Crystal record: PtPdGeSi (P4mm)

PtPdGeSi was modelled from PtNiGeSi (Pmm2; itself made from NiSi by substitution) by replacing Ni by Pd.

Structure relaxed by PBEsol in the program VASP. Relaxed separately: the machine-learned potential PET-OMat-S.

Computing times, on virtual CPUs of a shared server
Method | k-points | One run
PBEsol (VASP) | 10×10×7 | 2.1 min on 1 CPU
PET-OMat-S | n/a | under 1 s on 1 CPU
One run is the wall time to compute the 4-atom cell from scratch, at fixed geometry with those k-points, plus any analysis of its bands, orbitals and charges, which differs between methods.

The density of states is a broadened average over interpolated bands, and can be 20% or more from the value at the Fermi level itself. The orbitals' densities at the program's own Fermi level add up to more than the PBEsol density of states. Two such values in three are over 10% too low, and some by half. The Fermi velocity is from interpolated bands, which at times puts it 10 to 20% too low.

The crystal is tetragonal (P4mm). Its primitive cell in POSCAR format:
PtPdGeSi
1.0
3.4571 0 0
0 3.4571 0
0 0 4.9888
Si Pd Ge Pt
1 1 1 1
Direct
0.5 0.5 0.8327
0 0 0.6679
0 0 0.1623
0.5 0.5 0.3371

Formation energy (eV/atom): PBEsol gives −0.508, PET-OMat-S gives −0.433
Volume per atom (Å³): PBEsol gives 14.91, PET-OMat-S gives 15.57
Bulk modulus (GPa): PET-OMat-S gives 145
Density of states at E_F (states/eV per atom): PBEsol gives 0.17
Mean Fermi velocity (10⁵ m/s): PBEsol gives 8.0

It has no band gap in PBEsol.

At 0 K, PET-OMat-S finds no imaginary vibration in a supercell of 32 atoms.